Computed properties of Sn2Ni4SeS5 (Cm)

Sn2Ni4SeS5 was modelled from SnNi2Se3 (P-3m1) by replacing 83.3% of the Se by S in an ordered pattern.

Structure relaxed by PBEsol in a DFT program. Relaxed separately: the machine-learned potential SevenNet-l3i5 and r2SCAN.

Computing times, on virtual CPUs of a shared AMD EPYC server
Method | k-points | One run
PBEsol | 5×5×6 | 83 s on 1 CPU
r2SCAN | 5×5×6 | 1.6 min on 1 CPU
SevenNet-l3i5 | n/a | under 1 s on 1 CPU
PBEsol+DMFT (w2dynamics) | 6×6×6 | not given
One run is the wall time to compute the 12-atom cell from scratch, at fixed geometry with those k-points, plus any analysis of its bands, orbitals and charges, which differs between methods. DMFT's k-points and times are for primitive cells, which can have fewer atoms, and one run covers its bands and all the iterations of its loop.

The properties listed below are for a state with no moment on Ni. The formation energy's elemental references include the S8 molecule. The density of states is a broadened average over interpolated bands, and can be 20% or more from the value at the Fermi level itself.

The crystal is monoclinic (Cm). Its primitive cell in POSCAR format:
Sn2Ni4SeS5
1.0
6.7268 0 0
-3.3634 5.956 0.0402
0 0.0329 4.9982
Ni S Se Sn
4 5 1 2
Direct
0.0044 0.0088 0.0105
0.49 0.4981 0.0026
0.4989 0.9979 0.998
0.008 0.4981 0.0026
0.3445 0.1761 0.7848
0.6539 0.8233 0.2176
0.8316 0.1761 0.7848
0.1693 0.8233 0.2176
0.172 0.3439 0.2444
0.8311 0.6622 0.7543
0.6601 0.3202 0.3581
0.3361 0.6722 0.6247

Formation energy (eV/atom): PBEsol gives −0.416, SevenNet-l3i5 gives −0.350, r2SCAN gives −0.397
Volume per atom (Å³): PBEsol gives 16.69, SevenNet-l3i5 gives 18.92, r2SCAN gives 17.42
Bulk modulus (GPa): PBEsol gives 70, SevenNet-l3i5 gives 46, r2SCAN gives 63
Density of states within 0.4 eV of E_F (states/eV per atom): PBEsol gives 0.56, r2SCAN gives 0.54

It has no band gap in PBEsol, and the states at the Fermi level are mainly Ni d and S p. The hybrid HSE06 in a DFT program has no result, as it relaxes the crystal to another structure. The hybrid HSE12s in a DFT program has no result, as its relaxation didn't settle in 14 steps. Dynamical mean-field theory (PBEsol+DMFT in w2dynamics; U = 8.5 eV and J = 0.93 eV on Ni d; a static U of 3 eV on S p and 3 eV on Se p) describes the paramagnet at 600 K. Such results depend on U and J, and some true Mott insulators stay metals. The paramagnet is a Fermi liquid. It has a mass enhancement of 1.4 and no large unscreened d moment.

At 0 K, PBEsol finds no imaginary vibration at the zone centre.